Monoclinic Zr3S2Se2Te2 from first principles

This crystal was modelled from Hf3S2Se2Te2 (C2; itself made from HfSe2 by substitution) by replacing Hf by Zr.

r2SCAN+D3(BJ): meta-GGA DFT (our DFT code), gave the structure
HSE06: hybrid DFT (our DFT code), at the r2SCAN+D3(BJ) geometry
rVV10: plane-wave DFT (our DFT code), relaxed for itself
vdW-DF-cx: plane-wave DFT (VASP), at the r2SCAN+D3(BJ) geometry

Computing times, on virtual CPUs of a shared Intel Xeon (Granite Rapids) server
Method | k-points | One run
r2SCAN+D3(BJ) (our DFT code) | 6×6×5 | 4.7 min on 2 CPUs
r2SCAN+D3(BJ) (VASP) | 6×6×5 | not given
rVV10 (our DFT code) | 6×6×5 | 4 min on 1 CPU
vdW-DF-cx (VASP) | 6×6×5 | not given
r2SCAN+rVV10 (VASP) | 6×6×5 | not given
HSE06 (our DFT code) | 3×3×3 | 7.9 min on 1 CPU
One run is the wall time to compute the 9-atom cell from scratch, at fixed geometry with those k-points, plus any analysis of its bands, orbitals and charges, which differs between methods.

Spin-orbit coupling is left out of the properties listed below, though the crystal holds Te. The formation energy's elemental references include the S8 molecule.

The crystal is monoclinic, C2 (No. 5), with a = 6.608 Å, b = 11.438 Å, c = 6.484 Å, β = 93.3°. Its sites are S 4c (0.183, 0.8353, 0.212); Se 4c (0.180, 0.1640, 0.240); Te 4c (0.178, 0.5011, 0.285); Zr 2a (0, 0.9962, 0), 2a (0, 0.3282, 0), 2a (0, 0.6749, 0).

Property | Method and value
Band gap (eV) | r2SCAN+D3(BJ) gives 0.37, HSE06 gives 0.68, rVV10 gives 0.06, vdW-DF-cx gives 0.08
Formation energy (eV/atom) | r2SCAN+D3(BJ) gives −1.492, rVV10 gives −1.271
Volume per atom (Å³) | r2SCAN+D3(BJ) gives 27.18, rVV10 gives 27.61

In r2SCAN+D3(BJ) the gap is indirect; the valence edge is mainly Te p and Se p; the conduction edge is mainly Zr d.